Relaxed structures: Cs2Ge2Cl3Br3

Hydrostatic pressure was applied to Cs2Ge2Cl3Br3. The atoms and the lattice relaxed at each pressure.

Cs2Ge2Cl3Br3 (Cm), at 0.5 GPa, relaxed in PBEsol (VASP):
{"group": "Cm", "cell": {"a": 7.594, "b": 7.579, "c": 10.782, "beta": 90.23}, "sites": [["Br", "2a", 0.0028, 0.5, 0.489], ["Br", "4b", 0.2518, 0.2497, 0.7522], ["Cl", "2a", 0.0047, 0.5, 0.9887], ["Cl", "4b", 0.2687, 0.2324, 0.2429], ["Cs", "2a", 0.0007, 0, 0.0056], ["Cs", "2a", 0.002, 0, 0.4935], ["Ge", "2a", 0.4854, 0, 0.2501], ["Ge", "2a", 0.4995, 0, 0.7649]]}

Cs2Ge2Cl3Br3 (Cm), at 1 GPa, relaxed in PBEsol (VASP):
{"group": "Cm", "cell": {"a": 7.535, "b": 7.522, "c": 10.688, "beta": 90.15}, "sites": [["Br", "2a", 0.0033, 0.5, 0.4905], ["Br", "4b", 0.2518, 0.2499, 0.752], ["Cl", "2a", 0.0046, 0.5, 0.9909], ["Cl", "4b", 0.2669, 0.2347, 0.2429], ["Cs", "2a", 0.0011, 0, 0.006], ["Cs", "2a", 0.0025, 0, 0.492], ["Ge", "2a", 0.0002, 0.5, 0.7638], ["Ge", "2a", 0.4869, 0, 0.249]]}

Cs2Ge2Cl3Br3 (Cm), at 2 GPa, relaxed in PBEsol (VASP):
{"group": "Cm", "cell": {"a": 7.436, "b": 7.427, "c": 10.537, "beta": 90.03}, "sites": [["Br", "2a", 0.0043, 0.5, 0.4932], ["Br", "4b", 0.2521, 0.25, 0.7521], ["Cl", "2a", 0.0041, 0.5, 0.9945], ["Cl", "4b", 0.2634, 0.2392, 0.2428], ["Cs", "2a", 0.0017, 0, 0.0067], ["Cs", "2a", 0.0033, 0, 0.4902], ["Ge", "2a", 0.0007, 0.5, 0.7611], ["Ge", "2a", 0.4907, 0, 0.2465]]}
